Relaxed structures: Cr2GaC

The amount of Zr in Cr2GaC was varied, by putting it in place of one Ga atom in cells of 32 and 16 atoms. In each cell the atoms and the lattice relaxed.

Cr2GaC (P63/mmc), relaxed in LDA (VASP):
{"group": "P6_3/mmc", "cell": {"a": 2.811, "c": 12.259}, "sites": [["C", "2a", 0, 0, 0], ["Cr", "4f", "1/3", "2/3", 0.5857], ["Ga", "2c", "1/3", "2/3", 0.25]]}

Cr2GaC (P63/mmc), relaxed in OFR2 (VASP):
{"group": "P6_3/mmc", "cell": {"a": 2.847, "c": 12.344}, "sites": [["C", "2a", 0, 0, 0], ["Cr", "4f", "1/3", "2/3", 0.5862], ["Ga", "2c", "1/3", "2/3", 0.25]]}

Zr substituting for Ga in Cr2GaC (P63/mmc), 12.5% Zr, relaxed in r2SCAN (our DFT code):
{"group": "P-6m2", "cell": {"a": 5.7, "c": 12.619}, "sites": [["C", "2h", "1/3", "2/3", 0.2587], ["C", "6n", 0.335, 0.1675, 0.2526], ["Cr", "2g", 0, 0, 0.3373], ["Cr", "2i", "2/3", "1/3", 0.165], ["Cr", "6n", 0.1694, 0.3387, 0.1733], ["Cr", "6n", 0.5022, 0.0045, 0.3382], ["Ga", "1f", "2/3", "1/3", 0.5], ["Ga", "3j", 0.0119, 0.5059, 0], ["Ga", "3k", 0.1659, 0.3318, 0.5], ["Zr", "1a", 0, 0, 0]]}

Zr substituting for Ga in Cr2GaC (P63/mmc), 12.5% Zr, relaxed in PBEsol (our DFT code):
{"group": "P-6m2", "cell": {"a": 5.667, "c": 12.575}, "sites": [["C", "2h", "1/3", "2/3", 0.258], ["C", "6n", 0.3352, 0.1676, 0.2523], ["Cr", "2g", 0, 0, 0.3369], ["Cr", "2i", "2/3", "1/3", 0.1651], ["Cr", "6n", 0.1693, 0.3386, 0.1727], ["Cr", "6n", 0.502, 0.004, 0.3379], ["Ga", "1f", "2/3", "1/3", 0.5], ["Ga", "3j", 0.0106, 0.5053, 0], ["Ga", "3k", 0.166, 0.3319, 0.5], ["Zr", "1a", 0, 0, 0]]}

Zr substituting for Ga in Cr2GaC (P63/mmc), 12.5% Zr, relaxed in r2SCAN+rVV10 (our DFT code):
{"group": "P-6m2", "cell": {"a": 5.684, "c": 12.593}, "sites": [["C", "2h", "1/3", "2/3", 0.2587], ["C", "6n", 0.3351, 0.1675, 0.2525], ["Cr", "2g", 0, 0, 0.3376], ["Cr", "2i", "2/3", "1/3", 0.1645], ["Cr", "6n", 0.1694, 0.3388, 0.173], ["Cr", "6n", 0.5022, 0.0045, 0.3385], ["Ga", "1f", "2/3", "1/3", 0.5], ["Ga", "3j", 0.0119, 0.5059, 0], ["Ga", "3k", 0.1659, 0.3318, 0.5], ["Zr", "1a", 0, 0, 0]]}

Zr substituting for Ga in Cr2GaC (P63/mmc), 12.5% Zr, relaxed in OFR2 (VASP):
{"group": "P-6m2", "cell": {"a": 5.698, "c": 12.554}, "sites": [["C", "2h", "1/3", "2/3", 0.2588], ["C", "6n", 0.3354, 0.1677, 0.2525], ["Cr", "2g", 0, 0, 0.3381], ["Cr", "2i", "2/3", "1/3", 0.1637], ["Cr", "6n", 0.1696, 0.3392, 0.1721], ["Cr", "6n", 0.5024, 0.0048, 0.3393], ["Ga", "1f", "2/3", "1/3", 0.5], ["Ga", "3j", 0.0118, 0.5059, 0], ["Ga", "3k", 0.1658, 0.3316, 0.5], ["Zr", "1a", 0, 0, 0]]}

Zr substituting for Ga in Cr2GaC (P63/mmc), 12.5% Zr, relaxed in HSE06 (our DFT code):
{"group": "P-6m2", "cell": {"a": 5.664, "c": 12.531}, "sites": [["C", "2h", "1/3", "2/3", 0.26], ["C", "6n", 0.3344, 0.1672, 0.2523], ["Cr", "2g", 0, 0, 0.337], ["Cr", "2i", "2/3", "1/3", 0.1655], ["Cr", "6n", 0.17, 0.3399, 0.1735], ["Cr", "6n", 0.5025, 0.005, 0.3378], ["Ga", "1f", "2/3", "1/3", 0.5], ["Ga", "3j", 0.0111, 0.5056, 0], ["Ga", "3k", 0.1659, 0.3319, 0.5], ["Zr", "1a", 0, 0, 0]]}

Zr substituting for Ga in Cr2GaC (P63/mmc), 25% Zr, relaxed in r2SCAN (our DFT code):
16
Lattice="2.8658 0 0 -1.4329 2.4819 0 0 0 25.5083" pbc="T T T"
Cr 1.433 0.827 0.722
Zr 0 1.655 3.189
Cr 1.433 0.827 5.655
C 0 0 6.68
Cr 0 1.655 7.74
Ga 1.433 0.827 9.771
Cr 0 1.655 11.807
C 0 0 12.855
Cr 1.433 0.827 13.904
Ga 0 1.655 15.943
Cr 1.433 0.827 17.981
C 0 0 19.03
Cr 0 1.655 20.079
Ga 1.433 0.827 22.115
Cr 0 1.655 24.146
C 0 0 25.205

Zr substituting for Ga in Cr2GaC (P63/mmc), 25% Zr, relaxed in PBEsol (our DFT code):
16
Lattice="2.8477 0 0 -1.4238 2.4662 0 0 0 25.4543" pbc="T T T"
Cr 1.424 0.822 0.724
Zr 0 1.644 3.182
Cr 1.424 0.822 5.639
C 0 0 6.662
Cr 0 1.644 7.717
Ga 1.424 0.822 9.746
Cr 0 1.644 11.781
C 0 0 12.827
Cr 1.424 0.822 13.873
Ga 0 1.644 15.909
Cr 1.424 0.822 17.945
C 0 0 18.991
Cr 0 1.644 20.037
Ga 1.424 0.822 22.072
Cr 0 1.644 24.101
C 0 0 25.156

Zr substituting for Ga in Cr2GaC (P63/mmc), 25% Zr, relaxed in LDA (VASP):
16
Lattice="2.8272 0 0 -1.4136 2.4484 0 0 0 25.2111" pbc="T T T"
Cr 1.414 0.816 0.717
Zr 0 1.632 3.151
Cr 1.414 0.816 5.586
C 0 0 6.604
Cr 0 1.632 7.656
Ga 1.414 0.816 9.657
Cr 0 1.632 11.663
C 0 0 12.706
Cr 1.414 0.816 13.749
Ga 0 1.632 15.757
Cr 1.414 0.816 17.765
C 0 0 18.808
Cr 0 1.632 19.851
Ga 1.414 0.816 21.857
Cr 0 1.632 23.858
C 0 0 24.91

Zr substituting for Ga in Cr2GaC (P63/mmc), 25% Zr, relaxed in r2SCAN+rVV10 (our DFT code):
16
Lattice="2.8581 0 0 -1.4291 2.4752 0 0 0 25.4512" pbc="T T T"
Cr 1.429 0.825 0.725
Zr 0 1.65 3.181
Cr 1.429 0.825 5.638
C 0 0 6.665
Cr 0 1.65 7.726
Ga 1.429 0.825 9.749
Cr 0 1.65 11.777
C 0 0 12.826
Cr 1.429 0.825 13.876
Ga 0 1.65 15.907
Cr 1.429 0.825 17.938
C 0 0 18.988
Cr 0 1.65 20.037
Ga 1.429 0.825 22.065
Cr 0 1.65 24.088
C 0 0 25.149

Zr substituting for Ga in Cr2GaC (P63/mmc), 25% Zr, relaxed in OFR2 (VASP):
16
Lattice="2.8661 0 0 -1.4331 2.4821 0 0 0 25.3574" pbc="T T T"
Cr 1.433 0.827 0.733
Zr 0 1.655 3.17
Cr 1.433 0.827 5.606
C 0 0 6.639
Cr 0 1.655 7.705
Ga 1.433 0.827 9.711
Cr 0 1.655 11.723
C 0 0 12.778
Cr 1.433 0.827 13.834
Ga 0 1.655 15.848
Cr 1.433 0.827 17.862
C 0 0 18.918
Cr 0 1.655 19.974
Ga 1.433 0.827 21.985
Cr 0 1.655 23.992
C 0 0 25.058

Zr substituting for Ga in Cr2GaC (P63/mmc), 25% Zr, relaxed in HSE06 (our DFT code):
16
Lattice="2.854 0 0 -1.427 2.4717 0 0 0 25.1601" pbc="T T T"
Cr 1.427 0.824 0.739
Zr 0 1.648 3.145
Cr 1.427 0.824 5.551
C 0 0 6.564
Cr 0 1.648 7.625
Ga 1.427 0.824 9.618
Cr 0 1.648 11.627
C 0 0 12.664
Cr 1.427 0.824 13.697
Ga 0 1.648 15.725
Cr 1.427 0.824 17.753
C 0 0 18.786
Cr 0 1.648 19.824
Ga 1.427 0.824 21.832
Cr 0 1.648 23.825
C 0 0 24.886
